Relaxed structures: Mg4SSe3

In Mg4SSe3, one S atom in 4 was replaced by P or Cl. All runs used one cell of 32 atoms, in which the atoms and the lattice relaxed.

P substituting for S in Mg4SSe3 (Pmn21), 1 in 4, spin-polarized, relaxed in r2SCAN:
32
Lattice="0 7.1837 6.6124 0 -7.3254 6.7682 8.4128 -0.0709 6.6903" pbc="T T T"
Se 0 -1.123 2.65
Mg 0 1.359 3.419
Se 2.099 -2.509 5.937
Se 4.281 1.078 5.878
S 0 -6.107 5.979
P 0 1.085 5.994
Mg 2.147 2.295 6.579
Mg 2.028 -4.943 6.732
Mg 0 6.074 6.652
Mg 0 -1.283 6.807
Mg 4.187 -1.314 6.821
Se 2.089 2.316 9.188
Se 6.26 2.34 9.232
S 4.202 5.933 9.202
Se 2.153 -4.914 9.31
S 4.211 -1.321 9.28
Se 0 -1.331 9.371
Mg 6.266 -2.469 10.046
Mg 4.174 1.028 9.996
Mg 2.147 4.785 9.968
Mg 6.222 4.786 10.024
Mg 4.239 -6.227 10.074
Mg 2.191 -2.468 10.102
Mg 0 1.127 10.116
Se 6.314 -2.579 12.627
Se 4.132 1.007 12.569
Se 6.309 4.713 12.595
Se 2.104 -2.542 12.673
Mg 6.266 2.224 13.269
Mg 6.385 -5.014 13.422
Mg 4.226 -1.385 13.511
Se 6.324 2.245 15.878

P substituting for S in Mg4SSe3 (Pmn21), 1 in 4, spin-polarized, relaxed in PBEsol:
32
Lattice="0 7.1897 6.539 0 -7.3498 6.7129 8.4131 -0.08 6.6259" pbc="T T T"
Se 0 -1.118 2.644
Mg 0 1.363 3.416
Se 4.28 1.072 5.831
S 0 -6.126 5.929
Se 2.101 -2.538 5.88
P 0 1.067 5.968
Mg 2.131 2.295 6.48
Mg 0 6.094 6.573
Mg 2.025 -4.967 6.673
Mg 0 -1.307 6.719
Mg 4.176 -1.324 6.749
Se 2.086 2.308 9.092
S 4.203 5.934 9.113
Se 2.152 -4.936 9.249
S 4.21 -1.336 9.2
Se 6.261 2.334 9.162
Se 0 -1.354 9.288
Mg 2.147 4.782 9.844
Mg 6.266 -2.487 9.931
Mg 4.17 1.015 9.887
Mg 6.22 4.788 9.921
Mg 4.243 -6.254 9.974
Mg 2.193 -2.482 10.008
Mg 0 1.11 9.998
Se 6.312 -2.618 12.506
Se 4.133 0.992 12.457
Se 6.311 4.715 12.487
Se 2.102 -2.555 12.574
Mg 6.282 2.215 13.106
Mg 6.388 -5.047 13.299
Mg 4.237 -1.404 13.375
Se 6.327 2.228 15.718

Cl substituting for S in Mg4SSe3 (Pmn21), 1 in 4, relaxed in r2SCAN:
32
Lattice="0 7.2716 6.7825 0 -7.2728 6.7838 8.4003 -0.0006 6.7832" pbc="T T T"
Se 0 -1.201 2.616
Mg 0 1.245 3.325
S 0 -6.052 6.016
Se 2.108 -2.422 5.992
Cl 0 1.232 5.972
Se 4.195 1.168 5.984
Mg 2.051 -4.895 6.769
Mg 0 -1.27 6.846
Mg 2.174 2.469 6.846
Mg 0 6.149 6.8
Mg 4.197 -1.23 6.925
Se 2.127 -4.843 9.373
Se 0 -1.179 9.406
S 4.202 -1.229 9.39
Se 2.098 2.411 9.406
Se 6.273 2.429 9.372
S 4.198 6.043 9.389
Mg 4.2 -6.163 10.177
Mg 2.167 -2.383 10.182
Mg 6.231 -2.389 10.184
Mg 4.2 1.109 10.177
Mg 2.169 4.883 10.183
Mg 6.233 4.889 10.181
Mg 0 1.23 10.329
Se 2.095 -2.399 12.774
Se 6.292 -2.422 12.775
Se 4.206 1.167 12.767
Se 6.306 4.873 12.774
Mg 6.35 -4.895 13.552
Mg 6.226 2.468 13.629
Mg 4.203 -1.231 13.708
Se 6.302 2.41 16.189

Cl substituting for S in Mg4SSe3 (Pmn21), 1 in 4, relaxed in PBEsol:
32
Lattice="0 7.2677 6.7495 0 -7.2685 6.7504 8.3951 -0.0004 6.7499" pbc="T T T"
Se 0 -1.205 2.617
Mg 0 1.245 3.302
Cl 0 1.229 5.944
S 0 -6.043 6.003
Se 2.113 -2.42 5.963
Se 4.196 1.164 5.957
Mg 2.051 -4.889 6.738
Mg 0 -1.268 6.799
Mg 2.171 2.466 6.801
Mg 0 6.154 6.774
Mg 4.201 -1.234 6.889
Se 2.131 -4.837 9.338
S 4.2 -1.229 9.347
Se 6.265 2.431 9.337
S 4.195 6.039 9.346
Se 0 -1.17 9.356
Se 2.093 2.406 9.36
Mg 4.202 -6.163 10.12
Mg 2.163 -2.374 10.124
Mg 6.223 -2.392 10.127
Mg 4.193 1.105 10.12
Mg 2.172 4.876 10.126
Mg 6.232 4.894 10.124
Mg 0 1.231 10.291
Se 2.084 -2.396 12.712
Se 6.283 -2.421 12.713
Se 4.199 1.164 12.707
Se 6.311 4.873 12.712
Mg 6.344 -4.889 13.488
Mg 4.194 -1.234 13.639
Mg 6.224 2.466 13.551
Se 6.302 2.405 16.11
